Relaxed structures: SrCu2GeSe4

The amount of In in SrCu2GeSe4 was varied, by putting it in place of one Ge atom in cells of 48 and 32 atoms. In each cell the atoms and the lattice relaxed.

SrCu2GeSe4 (Ama2), relaxed in r2SCAN+rVV10:
{"group": "Ama2", "cell": {"a": 10.717, "b": 10.713, "c": 6.531}, "sites": [["Cu", "8c", 0.13, 0.2184, 0.3998], ["Ge", "4b", 0.25, 0.3531, 0.8992], ["Se", "4b", 0.25, 0.0523, 0.2374], ["Se", "4b", 0.25, 0.396, 0.2552], ["Se", "8c", 0.0764, 0.2455, 0.7542], ["Sr", "4a", 0, 0, 0.9964]]}

In substituting for Ge in SrCu2GeSe4 (Ama2), 16.7% In, relaxed in r2SCAN:
48
Lattice="0 -10.8764 -0.0402 10.7379 0 0 0 -5.4009 9.9008" pbc="T T T"
Se 2.684 -10.188 1.439
Se 8.053 -11.436 1.549
Se 2.684 -6.522 1.648
Se 8.053 -4.324 1.627
Se 0.707 -2.814 1.602
Se 4.662 -2.814 1.602
Se 6.189 -8.133 1.662
Se 9.917 -8.133 1.662
Ge 8.053 -9.292 2.603
Cu 1.417 -8.46 2.615
Cu 3.952 -8.46 2.615
Cu 6.806 -2.405 2.639
Cu 9.301 -2.405 2.639
In 2.684 -1.595 2.7
Sr 0.007 -5.412 3.207
Sr 5.362 -5.412 3.207
Se 6.174 -13.558 4.928
Se 9.933 -13.558 4.928
Se 8.053 -9.699 4.94
Se 0.816 -8.14 4.941
Se 4.553 -8.14 4.941
Se 8.053 -5.969 4.861
Se 2.684 -4.816 4.9
Se 2.684 -11.944 5.139
Cu 6.781 -7.791 5.916
Cu 9.326 -7.791 5.916
Ge 2.684 -6.986 5.899
Ge 8.053 -3.823 5.917
Cu 1.406 -13.897 5.966
Cu 3.963 -13.897 5.966
Sr 0.02 -10.851 6.533
Sr 5.349 -10.851 6.533
Se 8.053 -15.122 8.223
Se 8.053 -11.421 8.156
Se 2.684 -10.27 8.185
Se 6.19 -8.112 8.228
Se 9.917 -8.112 8.228
Se 2.684 -6.588 8.242
Se 0.807 -13.581 8.285
Se 4.562 -13.581 8.285
Cu 6.784 -13.236 9.24
Cu 9.323 -13.236 9.24
Ge 2.684 -12.419 9.225
Ge 8.053 -9.27 9.194
Cu 1.404 -8.488 9.228
Cu 3.965 -8.488 9.228
Sr 0.029 -5.431 9.888
Sr 5.34 -5.431 9.888

In substituting for Ge in SrCu2GeSe4 (Ama2), 16.7% In, relaxed in PBEsol:
48
Lattice="0 -10.6536 -0.0413 10.7045 0 0 0 -5.2888 9.7842" pbc="T T T"
Sr 0.024 -0.03 0.04
Sr 5.328 -0.03 0.04
Se 2.676 -9.962 1.388
Se 8.028 -11.219 1.495
Se 6.162 -7.921 1.628
Se 9.894 -7.921 1.628
Se 0.705 -2.797 1.572
Se 4.647 -2.797 1.572
Se 2.676 -6.343 1.67
Se 8.028 -4.284 1.655
Ge 8.028 -9.084 2.586
Cu 1.405 -8.257 2.558
Cu 3.947 -8.257 2.558
Cu 6.778 -2.374 2.583
Cu 9.279 -2.374 2.583
In 2.676 -1.58 2.681
Sr 0.005 -5.304 3.233
Sr 5.347 -5.304 3.233
Se 8.028 -5.864 4.772
Se 2.676 -4.698 4.808
Se 6.145 -13.234 4.852
Se 9.911 -13.234 4.852
Se 8.028 -9.553 4.923
Se 0.806 -8.022 4.87
Se 4.546 -8.022 4.87
Se 2.676 -11.648 5.105
Cu 6.753 -7.655 5.819
Cu 9.304 -7.655 5.819
Ge 2.676 -6.863 5.844
Cu 1.393 -13.59 5.863
Cu 3.959 -13.59 5.863
Ge 8.028 -3.724 5.86
Sr 0.016 -10.629 6.513
Sr 5.337 -10.629 6.513
Se 8.028 -11.204 8.032
Se 2.676 -10.044 8.06
Se 6.163 -7.896 8.12
Se 9.894 -7.896 8.12
Se 8.028 -14.862 8.165
Se 0.797 -13.351 8.168
Se 4.555 -13.351 8.168
Se 2.676 -6.399 8.187
Cu 6.754 -12.986 9.104
Cu 9.303 -12.986 9.104
Ge 2.676 -12.19 9.129
Ge 8.028 -9.058 9.103
Cu 1.392 -8.286 9.088
Cu 3.96 -8.286 9.088

In substituting for Ge in SrCu2GeSe4 (Ama2), 16.7% In, relaxed in HSE06:
48
Lattice="0 -10.8893 -0.0391 10.8109 0 0 0 -5.4084 9.923" pbc="T T T"
Se 2.703 -10.224 1.426
Se 8.108 -11.417 1.532
Se 2.703 -6.543 1.647
Se 8.108 -4.311 1.616
Se 0.722 -2.804 1.625
Se 4.683 -2.804 1.625
Se 6.253 -8.153 1.683
Se 9.963 -8.153 1.683
Ge 8.108 -9.301 2.619
Cu 1.413 -8.504 2.613
Cu 3.992 -8.504 2.613
Cu 6.842 -2.374 2.636
Cu 9.375 -2.374 2.636
In 2.703 -1.59 2.719
Sr 0.01 -5.42 3.208
Sr 5.395 -5.42 3.208
Se 8.108 -9.701 4.945
Se 8.108 -5.948 4.853
Se 2.703 -4.856 4.897
Se 6.235 -13.587 4.951
Se 9.981 -13.587 4.951
Se 0.841 -8.142 4.967
Se 4.564 -8.142 4.967
Se 2.703 -11.977 5.156
Cu 6.812 -7.769 5.926
Cu 9.405 -7.769 5.926
Ge 2.703 -7.001 5.917
Ge 8.108 -3.827 5.931
Cu 1.401 -13.942 5.981
Cu 4.004 -13.942 5.981
Sr 0.027 -10.87 6.539
Sr 5.378 -10.87 6.539
Se 8.108 -15.122 8.227
Se 8.108 -11.404 8.154
Se 2.703 -10.314 8.194
Se 0.832 -13.587 8.326
Se 4.573 -13.587 8.326
Se 6.25 -8.131 8.264
Se 9.967 -8.131 8.264
Se 2.703 -6.621 8.25
Ge 8.108 -9.278 9.214
Cu 6.816 -13.215 9.259
Cu 9.401 -13.215 9.259
Ge 2.703 -12.44 9.255
Cu 1.396 -8.543 9.257
Cu 4.01 -8.543 9.257
Sr 0.037 -5.434 9.901
Sr 5.369 -5.434 9.901

In substituting for Ge in SrCu2GeSe4 (Ama2), 25% In, relaxed in r2SCAN:
32
Lattice="0 0.0372 6.6246 0 -10.8953 -0.0606 10.7527 0 0" pbc="T T T"
Sr 0.065 -0.025 0.007
Sr 5.311 -0.025 0.007
Se 2.688 -10.158 1.513
Se 6.198 -8.144 1.646
Se 9.931 -8.144 1.646
Se 2.688 -6.52 1.617
Se 8.065 -4.324 1.601
Se 0.713 -2.824 1.613
Se 4.663 -2.824 1.613
Se 8.065 -0.547 1.587
Ge 8.065 -9.302 2.599
Cu 1.415 -8.422 2.635
Cu 3.962 -8.422 2.635
Cu 6.822 -2.408 2.611
Cu 9.307 -2.408 2.611
In 2.688 -1.587 2.711
Sr 5.392 -5.419 3.204
Sr 10.737 -5.419 3.204
Se 2.688 -4.838 4.843
Se 8.065 -9.702 4.945
Se 8.065 -5.998 4.864
Se 6.198 -2.683 4.933
Se 9.931 -2.683 4.933
Se 0.815 -8.133 4.958
Se 4.561 -8.133 4.958
Se 2.688 -1.103 5.203
Cu 6.785 -7.815 5.942
Cu 9.344 -7.815 5.942
Ge 2.688 -6.979 5.912
Ge 8.065 -3.837 5.891
Cu 1.399 -3.082 5.952
Cu 3.977 -3.082 5.952

In substituting for Ge in SrCu2GeSe4 (Ama2), 25% In, relaxed in PBEsol:
32
Lattice="0 0.0238 6.5218 0 -10.6734 -0.0388 10.7393 0 0" pbc="T T T"
Sr 0.054 -0.02 0.064
Sr 5.316 -0.02 0.064
Se 2.685 -9.957 1.495
Se 8.054 -0.557 1.523
Se 6.187 -7.927 1.623
Se 9.921 -7.927 1.623
Se 8.054 -4.288 1.629
Se 0.704 -2.826 1.579
Se 4.665 -2.826 1.579
Se 2.685 -6.34 1.664
Cu 6.807 -2.377 2.548
Cu 9.302 -2.377 2.548
Ge 8.054 -9.095 2.589
Cu 1.396 -8.228 2.569
Cu 3.974 -8.228 2.569
In 2.685 -1.609 2.682
Sr 5.387 -5.32 3.238
Sr 10.722 -5.32 3.238
Se 8.054 -5.905 4.767
Se 2.685 -4.738 4.76
Se 6.183 -2.577 4.849
Se 9.926 -2.577 4.849
Se 8.054 -9.568 4.934
Se 0.809 -8.043 4.886
Se 4.561 -8.043 4.886
Se 2.685 -1.031 5.164
Cu 6.764 -7.685 5.831
Cu 9.345 -7.685 5.831
Ge 8.054 -3.744 5.818
Cu 1.382 -2.992 5.817
Cu 3.988 -2.992 5.817
Ge 2.685 -6.882 5.851

In substituting for Ge in SrCu2GeSe4 (Ama2), 25% In, relaxed in r2SCAN+rVV10:
32
Lattice="0 0.0369 6.5826 0 -10.7842 -0.0602 10.7123 0 0" pbc="T T T"
Sr 0.058 -0.022 0.014
Sr 5.298 -0.022 0.014
Se 2.678 -10.054 1.486
Se 6.174 -8.044 1.639
Se 9.894 -8.044 1.639
Se 2.678 -6.426 1.62
Se 8.034 -4.309 1.6
Se 0.708 -2.814 1.596
Se 4.648 -2.814 1.596
Se 8.034 -0.542 1.557
Ge 8.034 -9.203 2.592
Cu 1.408 -8.34 2.617
Cu 3.948 -8.34 2.617
Cu 6.796 -2.381 2.59
Cu 9.272 -2.381 2.59
In 2.678 -1.584 2.696
Sr 5.372 -5.369 3.198
Sr 10.696 -5.369 3.198
Se 8.034 -5.937 4.815
Se 2.678 -4.792 4.795
Se 8.034 -9.632 4.926
Se 0.81 -8.07 4.931
Se 4.546 -8.07 4.931
Se 6.174 -2.63 4.902
Se 9.894 -2.63 4.902
Se 2.678 -1.063 5.172
Cu 6.759 -7.728 5.903
Cu 9.309 -7.728 5.903
Ge 2.678 -6.918 5.886
Ge 8.034 -3.789 5.861
Cu 1.392 -3.05 5.898
Cu 3.964 -3.05 5.898
